Crystal record: SbNb2AsO10 (Pm)

This crystal was built from TaNb2VO10 (Pm; itself made from Ta2O5 by substitution) by replacing Ta by Sb, then replacing V by As.

How was it computed?
Structure relaxed by r2SCAN in the program VASP. Relaxed separately: PBE (VASP) and the machine-learned potential PET-OMAD-S.

Computing times, on virtual CPUs of a shared server
Method | k-points | One run
r2SCAN (VASP) | 9×9×3 | 4.4 min on 6 CPUs
PBE (VASP) | 9×9×3 | 5.2 min on 2 CPUs
PET-OMAD-S | n/a | under 1 s on 1 CPU
One run is the wall time to compute the 14-atom cell from scratch, at fixed geometry with those k-points, plus any analysis of its bands, orbitals and charges, which differs between methods.

A machine-learned potential finds that this structure, once disturbed, distorts and gains at least 16 meV per atom.

Where are the atoms?
data_SbNb2AsO10
_symmetry_space_group_name_H-M 'Pm'
_symmetry_Int_Tables_number 6
_cell_length_a 3.855
_cell_length_b 3.729
_cell_length_c 12.632
_cell_angle_alpha 90
_cell_angle_beta 92.05
_cell_angle_gamma 90
loop_
_atom_site_label
_atom_site_fract_x
_atom_site_fract_y
_atom_site_fract_z
O1 0.6525 0.5 0.3856
O2 0.7987 0.5 0.0938
O3 0.2128 0 0.433
O4 0.2839 0 0.0709
O5 0.7922 0 0.2389
O6 0.3037 0.5 0.8955
O7 0.2989 0.5 0.6045
O8 0.7683 0 0.9509
O9 0.739 0 0.5612
O10 0.1703 0 0.7561
As1 0.77 0 0.1032
Nb1 0.74 0 0.3897
Nb2 0.2131 0 0.6087
Sb1 0.2566 0 0.9081

What does the calculation predict?
Property | Method and value
Band gap (eV) | r2SCAN gives 0.18, PBE gives 0.00
Formation energy (eV/atom) | r2SCAN gives −2.024, PBE gives −1.818
Volume per atom (Å³) | r2SCAN gives 12.96, PBE gives 13.50, PET-OMAD-S gives 13.19
Bulk modulus (GPa) | PET-OMAD-S gives 93

What is known of its stability?
At 0 K, PET-OMAD-S finds it unstable, with imaginary vibration in a supercell of 56 atoms (down to 110i cm⁻¹).